Cubic MgPdTe from first principles

MgPdTe was built from CaPdTe (F-43m) by replacing Ca by Mg.

Method
VASP relaxed the cell in r2SCAN, with PBE PAW potentials (Mg, Pd, Te), a 520 eV cutoff, Gaussian smearing of 0.1 eV. A copy was also relaxed with PBEsol (Quantum ESPRESSO), the machine-learned potential PET-OMat-S and LAK (VASP).

Computing times, on virtual CPUs of a shared Intel Xeon server
Method | k-points | One run
r2SCAN (VASP) | 10×10×10 | not given
r2SCAN (GPAW) | 10×10×10 | 1.7 min on 2 CPUs
PBEsol (Quantum ESPRESSO) | 10×10×10 | not given
LAK (VASP) | 10×10×10 | not given
r2SCAN-L (VASP) | 10×10×10 | not given
HSE06 (VASP) | 10×10×10 | not given
PET-OMat-S | n/a | under 1 s on 1 CPU
One run is the wall time to compute the 3-atom cell from scratch, at fixed geometry with those k-points, plus any analysis of its bands, orbitals and charges, which differs between methods. HSE06 (VASP) takes its exact exchange from every second k-point along each axis.

The density of states is a broadened average over interpolated bands, and can be 20% or more from the value at the Fermi level itself.

Properties
Formation energy (eV/atom): r2SCAN gives −0.747, PBEsol gives −0.674, PET-OMat-S gives −0.686, LAK gives −0.627
Volume per atom (Å³): r2SCAN gives 21.42, PBEsol gives 21.23, PET-OMat-S gives 21.97, LAK gives 22.40
Bulk modulus (GPa): PBEsol gives 86, PET-OMat-S gives 73
Density of states at E_F (states/eV per atom): r2SCAN gives 0.05, PBEsol gives 0.09, LAK gives 0.05
Shear modulus (GPa): PBEsol gives 25, PET-OMat-S gives 13
Debye temperature from elasticity (K): PBEsol gives 233, PET-OMat-S gives 171
Highest phonon at Γ (cm⁻¹): r2SCAN gives 196, PBEsol gives 202, PET-OMat-S gives 186

It has no band gap in r2SCAN, and the states at the Fermi level are mainly Pd d and Te p. It has none in HSE06 either.

Stability
At 0 K, r2SCAN finds no imaginary vibration at the zone centre.

Structure
The crystal is cubic (F-43m). Its primitive cell in extended XYZ format, in Å:
3
Lattice="0 3.1789 3.1789 3.1789 0 3.1789 3.1789 3.1789 0" pbc="T T T"
Mg 0 0 0
Pd 4.768 4.768 4.768
Te 3.179 3.179 3.179